Computed properties of InNi2Sn (P4/mmm)

InNi2Sn was modelled from PdNi2Sn (P4/mmm) by replacing Pd by In.

We optimised the atoms and lattice with plane-wave r2SCAN in our DFT code, keeping the symmetry. For comparison we relaxed it with the hybrid HSE06 (our DFT code).

Computing times, on virtual CPUs of a shared AMD EPYC server
Method | k-points | One run
r2SCAN (our DFT code) | 10×10×11 | 28 s on 1 CPU
r2SCAN (VASP) | 10×10×11 | not given
r2SCAN+rVV10 (our DFT code) | 10×10×11 | 21 s on 1 CPU
SCAN+rVV10 (VASP) | 10×10×11 | not given
HSE06 (our DFT code) | 8×8×9 | 44 s on 4 CPUs
One run is the wall time to compute the 4-atom cell from scratch, at fixed geometry with those k-points, plus any analysis of its bands, orbitals and charges, which differs between methods.

The cell's proportions changed by 35% as it relaxed. The properties listed below are for a state with no moment on Ni. The plasma energy is the unscreened one, from the bands' slopes on the Fermi surface, which was sampled on a fine grid of its own, and not on the k-mesh. It is not the plasmon's energy, which is shifted by transitions between bands. Among metals that have been measured, Drude fits to optical data mostly come within 10% of such values for simple and noble metals. They are up to about 40% lower for transition metals and their compounds, and lower still for strongly correlated ones. The mean over directions is a root mean square. The product ρλ of resistivity and mean free path follows from the Fermi surface alone, which was sampled on a fine grid of its own, and not on the k-mesh. It assumes one mean free path λ for all electrons, and gives neither ρ nor λ by itself. The smaller it is, the less resistivity a thin film's or wire's surfaces add. As a guide to real films it is rough: among metals that have been measured, fits to resistivity against thickness match it for some, and are larger for most, at times tenfold. The mean over directions is a harmonic one. HSE06 tends to make a metal's bands too wide and its moments too large, so a GGA is often nearer to measurement.

Property | r2SCAN | HSE06
Formation energy (eV/atom) | −0.028 | −0.157
Volume per atom (Å³) | 15.29 | 15.22
Drude plasma energy (mean over directions), in eV | 6.08 | n/a
Resistivity times mean free path, ρλ (mean over directions), in 10⁻¹⁶ Ω m² | 11.6 | n/a

It has no band gap in r2SCAN. It has none in HSE06 either.

At 0 K, HSE06 finds no imaginary vibration at the zone centre.

The crystal is tetragonal, P4/mmm (No. 123), with a = 4.404 Å, c = 3.154 Å. Its sites are Ni 2e (0, 1/2, 1/2); In 1a (0, 0, 0); Sn 1c (1/2, 1/2, 0).